Relaxed structures: CaCdPb

In CaCdPb, every Pb atom was replaced by Ge or Sn. Each began in the structure of CaCdPb, and the atoms and the lattice relaxed within its symmetry.

CaCdGe (P-62m), relaxed in PBEsol (VASP):
{"group": "P-62m", "cell": {"a": 7.234, "c": 4.441}, "sites": [["Ca", "3g", 0, 0.5797, 0.5], ["Cd", "3f", 0, 0.2529, 0], ["Ge", "1b", 0, 0, 0.5], ["Ge", "2c", "1/3", "2/3", 0]]}

CaCdSn (P-62m), relaxed in PBEsol (VASP):
{"group": "P-62m", "cell": {"a": 7.576, "c": 4.644}, "sites": [["Ca", "3g", 0, 0.5734, 0.5], ["Cd", "3f", 0, 0.2506, 0], ["Sn", "1b", 0, 0, 0.5], ["Sn", "2c", "1/3", "2/3", 0]]}

CaCdGe (P-62m), held on the lattice of CaCdPb, relaxed in PBEsol (VASP):
{"group": "P-62m", "cell": {"a": 7.692, "c": 4.742}, "sites": [["Ca", "3g", 0, 0.5845, 0.5], ["Cd", "3f", 0, 0.257, 0], ["Ge", "1b", 0, 0, 0.5], ["Ge", "2c", "1/3", "2/3", 0]]}
